Relaxed structures: Nb4NiP

One point defect at a time was put into Nb4NiP: P-on-Ni antisite; O interstitial. The perfect cell has 24 atoms. Its lattice was held, and the atoms relaxed.

Nb4NiP (P4/mcc), relaxed in r2SCAN+rVV10:
{"group": "P4/mcc", "cell": {"a": 6.133, "c": 4.943}, "sites": [["Nb", "8m", 0.1621, 0.3381, 0], ["Ni", "2a", 0, 0, 0.25], ["P", "2c", 0.5, 0.5, 0.25]]}

A neutral P-on-Ni antisite in Nb4NiP (P4/mcc), 24-atom cell, relaxed in r2SCAN:
{"group": "I422", "cell": {"a": 8.693, "c": 9.911}, "sites": [["Nb", "16k", 0.0863, 0.2513, 0.1254], ["Nb", "16k", 0.0876, 0.2507, 0.6249], ["Ni", "2b", 0, 0, 0.5], ["Ni", "4e", 0, 0, 0.2515], ["P", "2a", 0, 0, 0], ["P", "4c", 0, 0.5, 0], ["P", "4d", 0, 0.5, 0.25]]}

A neutral P-on-Ni antisite in Nb4NiP (P4/mcc), 24-atom cell, relaxed in PBEsol:
{"group": "I422", "cell": {"a": 8.612, "c": 9.876}, "sites": [["Nb", "16k", 0.087, 0.2515, 0.1252], ["Nb", "16k", 0.0879, 0.2512, 0.625], ["Ni", "2b", 0, 0, 0.5], ["Ni", "4e", 0, 0, 0.2513], ["P", "2a", 0, 0, 0], ["P", "4c", 0, 0.5, 0], ["P", "4d", 0, 0.5, 0.25]]}

A neutral P-on-Ni antisite in Nb4NiP (P4/mcc), 24-atom cell, relaxed in r2SCAN+rVV10:
{"group": "I422", "cell": {"a": 8.673, "c": 9.886}, "sites": [["Nb", "16k", 0.0865, 0.2512, 0.1254], ["Nb", "16k", 0.0877, 0.2506, 0.6249], ["Ni", "2b", 0, 0, 0.5], ["Ni", "4e", 0, 0, 0.2515], ["P", "2a", 0, 0, 0], ["P", "4c", 0, 0.5, 0], ["P", "4d", 0, 0.5, 0.25]]}

A neutral O interstitial in Nb4NiP (P4/mcc), 24-atom cell, relaxed in r2SCAN:
25
Lattice="6.1469 0 4.9554 0 6.1469 4.9554 -6.1469 0 4.9554" pbc="T T T"
Nb 2.15 0.906 2.511
Nb -0.964 1.986 2.568
Nb 4.016 0.831 4.926
Nb 1.012 1.992 4.95
Nb -2.039 0.913 5
Nb -0.974 3.984 4.994
P -3.007 2.989 6.255
P 2.974 3.023 6.259
Ni 0.051 5.996 6.254
Nb -0.964 1.995 7.394
Nb 4.105 5.047 7.442
Nb 2.109 0.922 7.453
Nb -5.092 3.985 7.502
Nb 0.997 3.995 7.476
Nb -2.071 5.093 7.454
P -3.036 2.994 8.662
P 3.118 3.004 8.713
Ni 0.041 6.07 8.702
Nb 1.182 1.944 9.943
Nb -0.983 4.052 9.918
Nb -4.058 5.072 9.912
Nb 2.095 5.021 9.966
O -0.711 2.129 10.473
Ni 0.033 6.058 11.178
Ni 0.016 6.054 13.64

A neutral O interstitial in Nb4NiP (P4/mcc), 24-atom cell, relaxed in PBEsol:
25
Lattice="6.0898 0 4.9378 0 6.0898 4.9378 -6.0898 0 4.9378" pbc="T T T"
Nb 2.138 0.899 2.505
Nb -0.954 1.974 2.577
Nb 3.969 0.832 4.907
Nb 1.002 1.985 4.931
Nb -2.026 0.904 4.981
Nb -0.966 3.948 4.974
P -2.98 2.963 6.229
P 2.955 2.994 6.224
Ni 0.049 5.947 6.229
Nb 2.098 0.913 7.418
Nb -0.958 1.985 7.379
Nb 0.99 3.953 7.445
Nb -2.058 5.043 7.432
Nb 4.058 4.998 7.413
Nb -5.047 3.945 7.465
P -3.012 2.969 8.635
P 3.089 2.979 8.676
Ni 0.04 6.01 8.672
Nb 1.174 1.925 9.899
Nb -0.979 3.993 9.881
Nb -4.011 5.029 9.877
Nb 2.077 4.975 9.925
O -0.698 2.087 10.467
Ni 0.03 6.004 11.136
Ni 0.019 6 13.592

A neutral O interstitial in Nb4NiP (P4/mcc), 24-atom cell, relaxed in r2SCAN+rVV10:
25
Lattice="6.1325 0 4.943 0 6.1325 4.943 -6.1325 0 4.943" pbc="T T T"
Nb 2.144 0.903 2.504
Nb -0.96 1.984 2.557
Nb 3.999 0.821 4.914
Nb 1.009 1.988 4.939
Nb -2.033 0.911 4.987
Nb -0.969 3.975 4.982
P -2.998 2.982 6.24
P 2.97 3.015 6.243
Ni 0.05 5.986 6.238
Nb 2.105 0.918 7.436
Nb -0.959 1.991 7.38
Nb 4.096 5.037 7.423
Nb -2.066 5.082 7.436
Nb -5.084 3.974 7.481
Nb 0.994 3.985 7.457
P -3.03 2.987 8.642
P 3.113 2.997 8.69
Ni 0.04 6.058 8.68
Nb 1.18 1.942 9.919
Nb -0.977 4.045 9.895
Nb 2.088 5.008 9.941
Nb -4.047 5.062 9.89
O -0.715 2.118 10.437
Ni 0.034 6.046 11.152
Ni 0.017 6.04 13.607
